Relaxed structures: MgAgSe2O6

A uniaxial stress strained MgAgSe2O6 along [100]. Positive strain is tensile. Indices refer to the conventional cell of the ordered crystal (C2/m). The atoms and the rest of the lattice relaxed, so that the only stress is the imposed one.

MgAgSe2O6 (C2/m), relaxed in r2SCAN-L (VASP):
{"group": "C2/m", "cell": {"a": 8.298, "b": 5.467, "c": 6.496, "beta": 94.77}, "sites": [["Ag", "2a", 0, 0, 0], ["Mg", "2c", 0, 0, 0.5], ["O", "4i", 0.2438, 0, 0.5441], ["O", "8j", 0.0108, 0.2568, 0.2532], ["Se", "4i", 0.1478, 0.5, 0.2303]]}

MgAgSe2O6 (C2/m), relaxed in HSE12 (our DFT code):
{"group": "C2/m", "cell": {"a": 8.483, "b": 5.406, "c": 6.492, "beta": 94.59}, "sites": [["Ag", "2a", 0, 0, 0], ["Mg", "2c", 0, 0, 0.5], ["O", "4i", 0.2361, 0, 0.5613], ["O", "8j", 0.0239, 0.2588, 0.2494], ["Se", "4i", 0.1527, 0.5, 0.223]]}

MgAgSe2O6 (C2/m), -1.2% uniaxial strain along [100], relaxed in r2SCAN (our DFT code):
{"group": "C2/m", "cell": {"a": 8.236, "b": 5.45, "c": 6.502, "beta": 94.21}, "sites": [["Ag", "2a", 0, 0, 0], ["Mg", "2c", 0, 0, 0.5], ["O", "4i", 0.2447, 0, 0.5484], ["O", "8j", 0.0142, 0.2577, 0.2505], ["Se", "4i", 0.1495, 0.5, 0.2282]]}

MgAgSe2O6 (C2/m), -1.2% uniaxial strain along [100], relaxed in PBEsol (our DFT code):
{"group": "C2/m", "cell": {"a": 8.225, "b": 5.446, "c": 6.508, "beta": 94.2}, "sites": [["Ag", "2a", 0, 0, 0], ["Mg", "2c", 0, 0, 0.5], ["O", "4i", 0.2454, 0, 0.5486], ["O", "8j", 0.0132, 0.2561, 0.2476], ["Se", "4i", 0.1502, 0.5, 0.2255]]}

MgAgSe2O6 (C2/m), -1.2% uniaxial strain along [100], relaxed in r2SCAN-L (VASP):
{"group": "C2/m", "cell": {"a": 8.199, "b": 5.475, "c": 6.52, "beta": 95.0}, "sites": [["Ag", "2a", 0, 0, 0], ["Mg", "2c", 0, 0, 0.5], ["O", "4i", 0.2465, 0, 0.5412], ["O", "8j", 0.0076, 0.2564, 0.2525], ["Se", "4i", 0.146, 0.5, 0.2318]]}

MgAgSe2O6 (C2/m), -1.2% uniaxial strain along [100], relaxed in HSE06 (our DFT code):
{"group": "C2/m", "cell": {"a": 8.417, "b": 5.428, "c": 6.533, "beta": 94.72}, "sites": [["Ag", "2a", 0, 0, 0], ["Mg", "2c", 0, 0, 0.5], ["O", "4i", 0.2385, 0, 0.5582], ["O", "8j", 0.021, 0.2583, 0.2489], ["Se", "4i", 0.1514, 0.5, 0.2244]]}

MgAgSe2O6 (C2/m), -1.2% uniaxial strain along [100], relaxed in HSE12 (our DFT code):
{"group": "C2/m", "cell": {"a": 8.383, "b": 5.414, "c": 6.513, "beta": 94.6}, "sites": [["Ag", "2a", 0, 0, 0], ["Mg", "2c", 0, 0, 0.5], ["O", "4i", 0.2386, 0, 0.558], ["O", "8j", 0.0214, 0.2587, 0.2487], ["Se", "4i", 0.1517, 0.5, 0.2247]]}

MgAgSe2O6 (C2/m), +1.2% uniaxial strain along [100], relaxed in r2SCAN (our DFT code):
{"group": "C2/m", "cell": {"a": 8.436, "b": 5.434, "c": 6.457, "beta": 94.03}, "sites": [["Ag", "2a", 0, 0, 0], ["Mg", "2c", 0, 0, 0.5], ["O", "4i", 0.2393, 0, 0.5548], ["O", "8j", 0.0196, 0.2583, 0.2517], ["Se", "4i", 0.1521, 0.5, 0.2248]]}

MgAgSe2O6 (C2/m), +1.2% uniaxial strain along [100], relaxed in PBEsol (our DFT code):
{"group": "C2/m", "cell": {"a": 8.425, "b": 5.432, "c": 6.463, "beta": 94.12}, "sites": [["Ag", "2a", 0, 0, 0], ["Mg", "2c", 0, 0, 0.5], ["O", "4i", 0.24, 0, 0.5547], ["O", "8j", 0.0184, 0.2567, 0.2489], ["Se", "4i", 0.1525, 0.5, 0.2222]]}

MgAgSe2O6 (C2/m), +1.2% uniaxial strain along [100], relaxed in r2SCAN-L (VASP):
{"group": "C2/m", "cell": {"a": 8.398, "b": 5.46, "c": 6.473, "beta": 94.66}, "sites": [["Ag", "2a", 0, 0, 0], ["Mg", "2c", 0, 0, 0.5], ["O", "4i", 0.2413, 0, 0.5469], ["O", "8j", 0.0134, 0.2572, 0.2538], ["Se", "4i", 0.1492, 0.5, 0.2288]]}

MgAgSe2O6 (C2/m), +1.2% uniaxial strain along [100], relaxed in HSE06 (our DFT code):
{"group": "C2/m", "cell": {"a": 8.622, "b": 5.413, "c": 6.49, "beta": 94.72}, "sites": [["Ag", "2a", 0, 0, 0], ["Mg", "2c", 0, 0, 0.5], ["O", "4i", 0.2334, 0, 0.5653], ["O", "8j", 0.026, 0.2587, 0.2503], ["Se", "4i", 0.1533, 0.5, 0.2209]]}

MgAgSe2O6 (C2/m), +1.2% uniaxial strain along [100], relaxed in HSE12 (our DFT code):
{"group": "C2/m", "cell": {"a": 8.587, "b": 5.398, "c": 6.47, "beta": 94.6}, "sites": [["Ag", "2a", 0, 0, 0], ["Mg", "2c", 0, 0, 0.5], ["O", "4i", 0.2334, 0, 0.5651], ["O", "8j", 0.0265, 0.259, 0.25], ["Se", "4i", 0.1536, 0.5, 0.2211]]}

MgAgSe2O6 (C2/m), +2.4% uniaxial strain along [100], relaxed in r2SCAN (our DFT code):
{"group": "C2/m", "cell": {"a": 8.537, "b": 5.426, "c": 6.436, "beta": 93.96}, "sites": [["Ag", "2a", 0, 0, 0], ["Mg", "2c", 0, 0, 0.5], ["O", "4i", 0.2367, 0, 0.5584], ["O", "8j", 0.0223, 0.2585, 0.2522], ["Se", "4i", 0.1533, 0.5, 0.2229]]}

MgAgSe2O6 (C2/m), +2.4% uniaxial strain along [100], relaxed in PBEsol (our DFT code):
{"group": "C2/m", "cell": {"a": 8.525, "b": 5.424, "c": 6.442, "beta": 94.11}, "sites": [["Ag", "2a", 0, 0, 0], ["Mg", "2c", 0, 0, 0.5], ["O", "4i", 0.2374, 0, 0.5581], ["O", "8j", 0.0209, 0.257, 0.2495], ["Se", "4i", 0.1535, 0.5, 0.2205]]}

MgAgSe2O6 (C2/m), +2.4% uniaxial strain along [100], relaxed in r2SCAN-L (VASP):
{"group": "C2/m", "cell": {"a": 8.498, "b": 5.452, "c": 6.454, "beta": 94.58}, "sites": [["Ag", "2a", 0, 0, 0], ["Mg", "2c", 0, 0, 0.5], ["O", "4i", 0.2387, 0, 0.5503], ["O", "8j", 0.0161, 0.2576, 0.2544], ["Se", "4i", 0.1504, 0.5, 0.2271]]}

MgAgSe2O6 (C2/m), +2.4% uniaxial strain along [100], relaxed in HSE06 (our DFT code):
{"group": "C2/m", "cell": {"a": 8.724, "b": 5.404, "c": 6.469, "beta": 94.72}, "sites": [["Ag", "2a", 0, 0, 0], ["Mg", "2c", 0, 0, 0.5], ["O", "4i", 0.2308, 0, 0.5692], ["O", "8j", 0.0286, 0.2588, 0.2509], ["Se", "4i", 0.1542, 0.5, 0.219]]}

MgAgSe2O6 (C2/m), +2.4% uniaxial strain along [100], relaxed in HSE12 (our DFT code):
{"group": "C2/m", "cell": {"a": 8.689, "b": 5.39, "c": 6.449, "beta": 94.59}, "sites": [["Ag", "2a", 0, 0, 0], ["Mg", "2c", 0, 0, 0.5], ["O", "4i", 0.2309, 0, 0.569], ["O", "8j", 0.029, 0.2591, 0.2506], ["Se", "4i", 0.1546, 0.5, 0.2191]]}

MgAgSe2O6 (C2/m), +2.4% uniaxial strain along [100], other dimensions held, relaxed in r2SCAN (our DFT code):
{"group": "C2/m", "cell": {"a": 8.537, "b": 5.442, "c": 6.48, "beta": 94.21}, "sites": [["Ag", "2a", 0, 0, 0], ["Mg", "2c", 0, 0, 0.5], ["O", "4i", 0.2367, 0, 0.5594], ["O", "8j", 0.0223, 0.2581, 0.2517], ["Se", "4i", 0.1527, 0.5, 0.2229]]}

MgAgSe2O6 (C2/m), +2.4% uniaxial strain along [100], other dimensions held, relaxed in PBEsol (our DFT code):
{"group": "C2/m", "cell": {"a": 8.525, "b": 5.439, "c": 6.485, "beta": 94.25}, "sites": [["Ag", "2a", 0, 0, 0], ["Mg", "2c", 0, 0, 0.5], ["O", "4i", 0.2375, 0, 0.5593], ["O", "8j", 0.0212, 0.2565, 0.2489], ["Se", "4i", 0.1532, 0.5, 0.2204]]}

MgAgSe2O6 (C2/m), +2.4% uniaxial strain along [100], other dimensions held, relaxed in r2SCAN-L (VASP):
{"group": "C2/m", "cell": {"a": 8.498, "b": 5.467, "c": 6.496, "beta": 94.84}, "sites": [["Ag", "2a", 0, 0, 0], ["Mg", "2c", 0, 0, 0.5], ["O", "4i", 0.2387, 0, 0.5514], ["O", "8j", 0.0162, 0.257, 0.254], ["Se", "4i", 0.1498, 0.5, 0.2271]]}

MgAgSe2O6 (C2/m), +2.4% uniaxial strain along [100], other dimensions held, relaxed in HSE06 (our DFT code):
{"group": "C2/m", "cell": {"a": 8.724, "b": 5.42, "c": 6.512, "beta": 94.81}, "sites": [["Ag", "2a", 0, 0, 0], ["Mg", "2c", 0, 0, 0.5], ["O", "4i", 0.2308, 0, 0.5704], ["O", "8j", 0.029, 0.2584, 0.2503], ["Se", "4i", 0.1541, 0.5, 0.2189]]}

MgAgSe2O6 (C2/m), +2.4% uniaxial strain along [100], other dimensions held, relaxed in HSE12 (our DFT code):
{"group": "C2/m", "cell": {"a": 8.689, "b": 5.406, "c": 6.492, "beta": 94.68}, "sites": [["Ag", "2a", 0, 0, 0], ["Mg", "2c", 0, 0, 0.5], ["O", "4i", 0.2308, 0, 0.5703], ["O", "8j", 0.0294, 0.2588, 0.25], ["Se", "4i", 0.1545, 0.5, 0.219]]}
